Orthorhombic V2Cu3Ni3 from first principles

V2Cu3Ni3 was modelled from V2Fe3Ni3 (Pmmm) by replacing Fe by Cu.

Method
r2SCAN: meta-GGA DFT (VASP), gave the structure
PBEsol: plane-wave DFT (Quantum ESPRESSO), relaxed for itself
PET-OMat-S: machine-learned potential, relaxed for itself
GAM: plane-wave DFT (VASP), at the r2SCAN geometry

Computing times, on virtual CPUs of a shared AMD EPYC server
Method | k-points | One run
r2SCAN (VASP) | 10×10×5 | not given
r2SCAN (GPAW) | 10×10×5 | 28 min on 8 CPUs
PBEsol (Quantum ESPRESSO) | 10×10×5 | not given
GAM (VASP) | 10×10×5 | not given
PET-OMat-S | n/a | under 1 s on 1 CPU
PBEsol+DMFT (w2dynamics) | 10×10×4 | not given
One run is the wall time to compute the 8-atom cell from scratch, at fixed geometry with those k-points, plus any analysis of its bands, orbitals and charges, which differs between methods. DMFT's k-points and times are for primitive cells, which can have fewer atoms, and one run covers its bands and all the iterations of its loop.

r2SCAN tends to overstate a metal's moments. GAM is a nonseparable gradient functional of the Minnesota family, made for molecules, including those with transition metals. The density of states is a broadened average over interpolated bands, and can be 20% or more from the value at the Fermi level itself. The spins were started parallel, and another order may lie lower.

Properties
Formation energy (eV/atom): r2SCAN gives 0.052, PBEsol gives 0.090, PET-OMat-S gives 0.084
Spin moment per atom (μB): r2SCAN gives 0.64, PBEsol gives 0.62, GAM gives 0.65
Volume per atom (Å³): r2SCAN gives 11.81, PBEsol gives 11.51, PET-OMat-S gives 12.05
Bulk modulus (GPa): PET-OMat-S gives 159
Density of states at E_F (states/eV per atom): r2SCAN gives 0.83, PBEsol gives 1.28, GAM gives 1.27

It has no band gap in r2SCAN, and the states at the Fermi level are mainly V d and Ni d. In GPAW, r2SCAN gives a density of states at E_F of 0.75 states/eV per atom. Dynamical mean-field theory (PBEsol+DMFT in w2dynamics; U = 9.4 eV and J = 0.98 eV on Cu d; U = 8.5 eV and J = 0.93 eV on Ni d; U = 4.9 eV and J = 0.64 eV on V d) describes the paramagnet at 600 K. Such results depend on U and J. The paramagnet is a bad metal, in which d electrons of V scatter too strongly to form quasiparticles, so it has no mass enhancement. It has unscreened d moments of up to 2.1 μB.

Stability
At 0 K, PET-OMat-S finds no imaginary vibration in a supercell of 64 atoms. In r2SCAN it is unstable against its elements.

Structure
{"space_group": "Pmmm (No. 47)", "abc_angstrom": [3.389, 3.682, 7.573], "angles": [90, 90, 90], "sites": [["V", "2q", 0, 0, 0.2578], ["Cu", "1e", 0, 0.5, 0], ["Cu", "1g", 0, 0.5, 0.5], ["Cu", "1b", 0.5, 0, 0], ["Ni", "1d", 0.5, 0, 0.5], ["Ni", "2t", 0.5, 0.5, 0.251]]}